Relaxed structures: Mg3Pd4Al

One point defect at a time was put into Mg3Pd4Al: Mg vacancy (14-fold site); Al vacancy; Pd vacancy. The perfect cell has 32 atoms. Its lattice was held, and the atoms relaxed.

Mg3Pd4Al (I4/mmm), relaxed in PBEsol:
{"group": "I4/mmm", "cell": {"a": 4.378, "c": 12.609}, "sites": [["Al", "2b", 0, 0, 0.5], ["Mg", "2a", 0, 0, 0], ["Mg", "4e", 0, 0, 0.2503], ["Pd", "8g", 0, 0.5, 0.1194]]}

Mg3Pd4Al (I4/mmm), relaxed in r2SCAN+D3(BJ):
{"group": "I4/mmm", "cell": {"a": 4.372, "c": 12.496}, "sites": [["Al", "2b", 0, 0, 0.5], ["Mg", "2a", 0, 0, 0], ["Mg", "4e", 0, 0, 0.2506], ["Pd", "8g", 0, 0.5, 0.1201]]}

A neutral Mg vacancy (14-fold site) in Mg3Pd4Al (I4/mmm), 32-atom cell, relaxed in r2SCAN:
{"group": "I4mm", "cell": {"a": 6.225, "c": 25.215}, "sites": [["Al", "2a", 0, 0, 0.4954], ["Al", "2a", 0, 0, 0.9997], ["Al", "4b", 0, 0.5, 0.2516], ["Mg", "2a", 0, 0, 0.1245], ["Mg", "2a", 0, 0, 0.2535], ["Mg", "2a", 0, 0, 0.3757], ["Mg", "2a", 0, 0, 0.6251], ["Mg", "2a", 0, 0, 0.7515], ["Mg", "4b", 0, 0.5, 0.1253], ["Mg", "4b", 0, 0.5, 0.3747], ["Mg", "4b", 0, 0.5, 0.4984], ["Pd", "8c", 0.2437, 0.2437, 0.9377], ["Pd", "8c", 0.2465, 0.2465, 0.8121], ["Pd", "8c", 0.2482, 0.2482, 0.5584], ["Pd", "8c", 0.2491, 0.2491, 0.1917]]}

A neutral Mg vacancy (14-fold site) in Mg3Pd4Al (I4/mmm), 32-atom cell, relaxed in PBEsol:
{"group": "I4mm", "cell": {"a": 6.192, "c": 25.217}, "sites": [["Al", "2a", 0, 0, 0.4952], ["Al", "2a", 0, 0, 0.9995], ["Al", "4b", 0, 0.5, 0.2518], ["Mg", "2a", 0, 0, 0.1245], ["Mg", "2a", 0, 0, 0.254], ["Mg", "2a", 0, 0, 0.3755], ["Mg", "2a", 0, 0, 0.6254], ["Mg", "2a", 0, 0, 0.7514], ["Mg", "4b", 0, 0.5, 0.1251], ["Mg", "4b", 0, 0.5, 0.3748], ["Mg", "4b", 0, 0.5, 0.4982], ["Pd", "8c", 0.2433, 0.2433, 0.9375], ["Pd", "8c", 0.2455, 0.2455, 0.8123], ["Pd", "8c", 0.248, 0.248, 0.5581], ["Pd", "8c", 0.2486, 0.2486, 0.192]]}

A neutral Mg vacancy (14-fold site) in Mg3Pd4Al (I4/mmm), 32-atom cell, relaxed in r2SCAN+D3(BJ):
{"group": "I4mm", "cell": {"a": 6.183, "c": 24.992}, "sites": [["Al", "2a", 0, 0, 0.4952], ["Al", "2a", 0, 0, 0.9998], ["Al", "4b", 0, 0.5, 0.2517], ["Mg", "2a", 0, 0, 0.1244], ["Mg", "2a", 0, 0, 0.2538], ["Mg", "2a", 0, 0, 0.3757], ["Mg", "2a", 0, 0, 0.6252], ["Mg", "2a", 0, 0, 0.7513], ["Mg", "4b", 0, 0.5, 0.1253], ["Mg", "4b", 0, 0.5, 0.3747], ["Mg", "4b", 0, 0.5, 0.4983], ["Pd", "8c", 0.2429, 0.2429, 0.9373], ["Pd", "8c", 0.2454, 0.2454, 0.8125], ["Pd", "8c", 0.2481, 0.2481, 0.5586], ["Pd", "8c", 0.2488, 0.2488, 0.1915]]}

A neutral Al vacancy in Mg3Pd4Al (I4/mmm), 32-atom cell, relaxed in r2SCAN:
{"group": "I4/mmm", "cell": {"a": 6.225, "c": 25.215}, "sites": [["Al", "2b", 0, 0, 0.5], ["Al", "4d", 0, 0.5, 0.25], ["Mg", "4c", 0, 0.5, 0], ["Mg", "4e", 0, 0, 0.1231], ["Mg", "4e", 0, 0, 0.2501], ["Mg", "4e", 0, 0, 0.3772], ["Mg", "8g", 0, 0.5, 0.1245], ["Pd", "16m", 0.249, 0.249, 0.4403], ["Pd", "16m", 0.2499, 0.2499, 0.3101]]}

A neutral Al vacancy in Mg3Pd4Al (I4/mmm), 32-atom cell, relaxed in PBEsol:
{"group": "I4/mmm", "cell": {"a": 6.192, "c": 25.217}, "sites": [["Al", "2b", 0, 0, 0.5], ["Al", "4d", 0, 0.5, 0.25], ["Mg", "4c", 0, 0.5, 0], ["Mg", "4e", 0, 0, 0.1231], ["Mg", "4e", 0, 0, 0.2501], ["Mg", "4e", 0, 0, 0.3771], ["Mg", "8g", 0, 0.5, 0.1243], ["Pd", "16m", 0.2493, 0.2493, 0.4406], ["Pd", "16m", 0.2499, 0.2499, 0.31]]}

A neutral Al vacancy in Mg3Pd4Al (I4/mmm), 32-atom cell, relaxed in r2SCAN+D3(BJ):
{"group": "I4/mmm", "cell": {"a": 6.183, "c": 24.992}, "sites": [["Al", "2b", 0, 0, 0.5], ["Al", "4d", 0, 0.5, 0.25], ["Mg", "4c", 0, 0.5, 0], ["Mg", "4e", 0, 0, 0.1233], ["Mg", "4e", 0, 0, 0.25], ["Mg", "4e", 0, 0, 0.3776], ["Mg", "8g", 0, 0.5, 0.1244], ["Pd", "16m", 0.2495, 0.2495, 0.0596], ["Pd", "16m", 0.2497, 0.2497, 0.3103]]}

A neutral Pd vacancy in Mg3Pd4Al (I4/mmm), 32-atom cell, relaxed in r2SCAN:
31
Lattice="-4.4017 4.4017 0 -4.4017 -4.4017 0 0 4.4017 12.6075" pbc="T T T"
Al -6.603 -2.196 -0.001
Al -6.603 2.196 -0.001
Pd -4.402 -2.201 1.503
Pd -6.603 0 1.538
Pd -2.201 0 1.484
Pd -4.402 2.201 1.503
Mg -4.394 0 3.159
Mg -6.603 2.204 3.156
Mg -2.201 2.197 3.156
Mg -4.41 4.402 3.159
Pd -4.402 -2.201 4.821
Pd -6.603 0 4.801
Pd -2.201 0 4.792
Pd -4.402 2.201 4.821
Al -4.445 0 6.287
Al -4.359 4.402 6.287
Mg -2.201 2.114 6.354
Mg -6.603 2.288 6.354
Pd -4.402 2.201 7.808
Pd -2.201 4.402 7.807
Pd -4.402 6.603 7.808
Mg -4.359 0 9.41
Mg -4.444 4.402 9.41
Mg -6.603 2.201 9.464
Mg -2.201 2.201 9.464
Pd -4.402 2.201 11.069
Pd -6.603 4.402 11.138
Pd -2.201 4.402 11.09
Pd -4.402 6.603 11.069
Mg -4.402 0 12.599
Mg -4.402 4.402 12.599

A neutral Pd vacancy in Mg3Pd4Al (I4/mmm), 32-atom cell, relaxed in PBEsol:
31
Lattice="-4.3783 4.3783 0 -4.3783 -4.3783 0 0 4.3783 12.6086" pbc="T T T"
Pd -4.378 -2.189 1.5
Pd -6.567 0 1.529
Pd -2.189 0 1.486
Pd -4.378 2.189 1.5
Mg -4.374 0 3.156
Mg -6.567 2.189 3.161
Mg -2.189 2.189 3.161
Mg -4.383 4.378 3.156
Pd -4.378 -2.189 4.828
Pd -6.567 0 4.81
Pd -2.189 0 4.783
Pd -4.378 2.189 4.828
Al -4.419 0 6.29
Al -4.338 4.378 6.29
Mg -2.189 2.093 6.36
Mg -6.567 2.285 6.36
Pd -4.378 2.189 7.808
Pd -2.189 4.378 7.806
Pd -4.378 6.567 7.808
Mg -4.334 0 9.413
Mg -4.422 4.378 9.413
Mg -6.567 2.196 9.456
Mg -2.189 2.182 9.456
Pd -4.378 2.189 11.071
Pd -6.567 4.378 11.144
Pd -2.189 4.378 11.09
Pd -4.378 6.567 11.071
Al -6.567 2.191 12.607
Mg -4.376 4.378 12.599
Mg -0.003 4.378 12.599
Al -6.567 6.566 12.607

A neutral Pd vacancy in Mg3Pd4Al (I4/mmm), 32-atom cell, relaxed in r2SCAN+D3(BJ):
31
Lattice="-4.3721 4.3721 0 -4.3721 -4.3721 0 0 4.3721 12.4962" pbc="T T T"
Pd -4.372 -2.186 1.497
Pd -6.558 0 1.53
Pd -2.186 0 1.477
Pd -4.372 2.186 1.497
Mg -4.366 0 3.133
Mg -6.558 2.188 3.13
Mg -2.186 2.184 3.13
Mg -4.378 4.372 3.133
Pd -2.186 0 4.742
Pd -4.372 -2.186 4.772
Pd -6.558 0 4.761
Pd -4.372 2.186 4.772
Al -4.405 0 6.239
Al -4.339 4.372 6.239
Mg -2.186 2.095 6.302
Mg -6.558 2.278 6.302
Pd -4.372 2.186 7.745
Pd -2.186 4.372 7.747
Pd -4.372 6.558 7.745
Mg -4.322 0 9.322
Mg -4.423 4.372 9.322
Mg -6.558 2.195 9.375
Mg -2.186 2.177 9.375
Pd -4.372 2.186 10.965
Pd -6.558 4.372 11.036
Pd -2.186 4.372 10.978
Pd -4.372 6.558 10.965
Mg -4.374 0 12.487
Al -6.558 2.189 12.494
Mg -4.37 4.372 12.487
Al -6.558 6.555 12.494
